Relaxed structures: Cd4TeS3

In Cd4TeS3, one S atom in 12 was replaced by P, As or Br. All runs used one cell of 32 atoms, in which the atoms and the lattice relaxed.

Cd4TeS3 (P-43m), relaxed in PBE+D4 (CP2K):
{"group": "P-43m", "cell": {"a": 6.04}, "sites": [["Cd", "4e", 0.2357, 0.2357, 0.2357], ["S", "3d", 0, 0, 0.5], ["Te", "1b", 0.5, 0.5, 0.5]]}

P substituting for S in Cd4TeS3 (P-43m), 1 in 12, relaxed in r2SCAN (VASP):
{"group": "I-42m", "cell": {"a": 12.087, "c": 12.122}, "sites": [["Cd", "8i", 0.114, 0.114, 0.3685], ["Cd", "8i", 0.1178, 0.1178, 0.8669], ["Cd", "16j", 0.1167, 0.3806, 0.6317], ["P", "2b", 0, 0, 0.5], ["S", "2a", 0, 0, 0], ["S", "4c", 0, 0.5, 0], ["S", "16j", 0.0013, 0.2508, 0.2484], ["Te", "8i", 0.2492, 0.2492, 0.4985]]}

P substituting for S in Cd4TeS3 (P-43m), 1 in 12, relaxed in PBEsol (Quantum ESPRESSO):
{"group": "I-42m", "cell": {"a": 11.99, "c": 12.009}, "sites": [["Cd", "8i", 0.1138, 0.1138, 0.3682], ["Cd", "8i", 0.1176, 0.1176, 0.8668], ["Cd", "16j", 0.1166, 0.3808, 0.6319], ["P", "2b", 0, 0, 0.5], ["S", "2a", 0, 0, 0], ["S", "4c", 0, 0.5, 0], ["S", "16j", 0.0013, 0.2507, 0.2486], ["Te", "8i", 0.2492, 0.2492, 0.4984]]}

P substituting for S in Cd4TeS3 (P-43m), 1 in 12, relaxed in PBE+D4 (CP2K):
{"group": "I-42m", "cell": {"a": 12.068, "c": 12.091}, "sites": [["Cd", "8i", 0.1141, 0.1141, 0.6318], ["Cd", "8i", 0.1179, 0.1179, 0.1329], ["Cd", "16j", 0.1167, 0.3806, 0.3683], ["P", "2b", 0, 0, 0.5], ["S", "2a", 0, 0, 0], ["S", "4c", 0, 0.5, 0], ["S", "16j", 0.0013, 0.2508, 0.7516], ["Te", "8i", 0.2491, 0.2491, 0.5015]]}

As substituting for S in Cd4TeS3 (P-43m), 1 in 12, relaxed in r2SCAN (VASP):
{"group": "I-42m", "cell": {"a": 12.099, "c": 12.176}, "sites": [["As", "2b", 0, 0, 0.5], ["Cd", "8i", 0.1169, 0.1169, 0.6371], ["Cd", "8i", 0.1182, 0.1182, 0.1317], ["Cd", "16j", 0.1158, 0.3803, 0.3688], ["S", "2a", 0, 0, 0], ["S", "4c", 0, 0.5, 0], ["S", "16j", 0.0006, 0.2519, 0.7535], ["Te", "8i", 0.2487, 0.2487, 0.5009]]}

As substituting for S in Cd4TeS3 (P-43m), 1 in 12, relaxed in PBEsol (Quantum ESPRESSO):
{"group": "I-42m", "cell": {"a": 12.001, "c": 12.067}, "sites": [["As", "2b", 0, 0, 0.5], ["Cd", "8i", 0.1169, 0.1169, 0.3624], ["Cd", "8i", 0.1179, 0.1179, 0.8682], ["Cd", "16j", 0.1156, 0.3805, 0.6313], ["S", "2a", 0, 0, 0], ["S", "4c", 0, 0.5, 0], ["S", "16j", 0.0006, 0.2519, 0.2465], ["Te", "8i", 0.2487, 0.2487, 0.499]]}

As substituting for S in Cd4TeS3 (P-43m), 1 in 12, relaxed in PBE+D4 (CP2K):
{"group": "I-42m", "cell": {"a": 12.069, "c": 12.173}, "sites": [["As", "2b", 0, 0, 0.5], ["Cd", "8i", 0.117, 0.117, 0.6382], ["Cd", "8i", 0.1184, 0.1184, 0.1311], ["Cd", "16j", 0.1156, 0.3801, 0.369], ["S", "2a", 0, 0, 0], ["S", "4c", 0, 0.5, 0], ["S", "16j", 0.0005, 0.252, 0.754], ["Te", "8i", 0.2482, 0.2482, 0.5009]]}

Br substituting for S in Cd4TeS3 (P-43m), 1 in 12, relaxed in r2SCAN (VASP):
{"group": "I-42m", "cell": {"a": 12.157, "c": 12.291}, "sites": [["Br", "2b", 0, 0, 0.5], ["Cd", "8i", 0.1181, 0.1181, 0.8718], ["Cd", "8i", 0.1306, 0.1306, 0.3477], ["Cd", "16j", 0.1145, 0.3831, 0.6314], ["S", "2a", 0, 0, 0], ["S", "4c", 0, 0.5, 0], ["S", "16j", 0.0025, 0.2523, 0.7547], ["Te", "8i", 0.248, 0.248, 0.5022]]}

Br substituting for S in Cd4TeS3 (P-43m), 1 in 12, relaxed in PBEsol (Quantum ESPRESSO):
{"group": "I-42m", "cell": {"a": 12.051, "c": 12.186}, "sites": [["Br", "2a", 0, 0, 0], ["Cd", "8i", 0.1181, 0.1181, 0.3719], ["Cd", "8i", 0.13, 0.13, 0.8479], ["Cd", "16j", 0.1145, 0.3833, 0.1316], ["S", "2b", 0, 0, 0.5], ["S", "4c", 0, 0.5, 0], ["S", "16j", 0.0026, 0.2523, 0.2548], ["Te", "8i", 0.2479, 0.2479, 0.0024]]}

Br substituting for S in Cd4TeS3 (P-43m), 1 in 12, relaxed in PBE+D4 (CP2K):
{"group": "I-42m", "cell": {"a": 12.127, "c": 12.282}, "sites": [["Br", "2b", 0, 0, 0.5], ["Cd", "8i", 0.1186, 0.1186, 0.8726], ["Cd", "8i", 0.1302, 0.1302, 0.3476], ["Cd", "16j", 0.1144, 0.3828, 0.6312], ["S", "2a", 0, 0, 0], ["S", "4c", 0, 0.5, 0], ["S", "16j", 0.0027, 0.2524, 0.7553], ["Te", "8i", 0.2475, 0.2475, 0.5024]]}
